BaPtIrGa2 (I-4m2)

BaPtIrGa2 was derived from BaPtIrGe2 (I-4m2) by replacing Ge by Ga.

Method
We optimised the atoms and lattice with plane-wave r2SCAN in VASP, keeping the symmetry. We then ran the hybrid HSE06 (VASP) on the result. For comparison we relaxed it with PBEsol (GPAW) and the machine-learned potential MACE-MPA-0.

Computing times, on virtual CPUs of a shared Intel Xeon server
Method | k-points | One run
r2SCAN (VASP) | 9×9×9 | not given
r2SCAN (GPAW) | 9×9×9 | 2.2 min on 8 CPUs
PBEsol (GPAW) | 9×9×9 | 3 min on 2 CPUs
LAK (VASP) | 9×9×9 | not given
MS0 (VASP) | 9×9×9 | not given
HSE06 (VASP) | 8×8×8 | not given
MACE-MPA-0 | n/a | under 1 s on 1 CPU
One run is the wall time to compute the 5-atom cell from scratch, at fixed geometry with those k-points, plus any analysis of its bands, orbitals and charges, which differs between methods. HSE06 (VASP) takes its exact exchange from every second k-point along each axis.

HSE06 tends to make a metal's bands too wide and its moments too large, so a GGA is often nearer to measurement. The density of states is a broadened average over interpolated bands, and can be 20% or more from the value at the Fermi level itself.

Structure
data_BaPtIrGa2
_symmetry_space_group_name_H-M 'I-4m2'
_symmetry_Int_Tables_number 119
_cell_length_a 4.3
_cell_length_b 4.3
_cell_length_c 11.36
_cell_angle_alpha 90
_cell_angle_beta 90
_cell_angle_gamma 90
loop_
_atom_site_label
_atom_site_fract_x
_atom_site_fract_y
_atom_site_fract_z
Ga1 0 0 0.3612
Ba1 0 0 0
Ir1 0 0.5 0.25
Pt1 0.5 0 0.25

Properties
Method | Formation energy (eV/atom) | Volume per atom (Å³) | Bulk modulus (GPa) | Density of states at E_F (states/eV per atom)
r2SCAN | −0.729 | 21.00 | n/a | 0.38
HSE06 | n/a | n/a | n/a | 0.31
PBEsol | −0.601 | 20.37 | n/a | 0.39
MACE-MPA-0 | −0.620 | 21.41 | 68 | n/a

It has no band gap in r2SCAN. It has none in HSE06 either.

Stability
At 0 K, MACE-MPA-0 finds no imaginary vibration in a supercell of 40 atoms.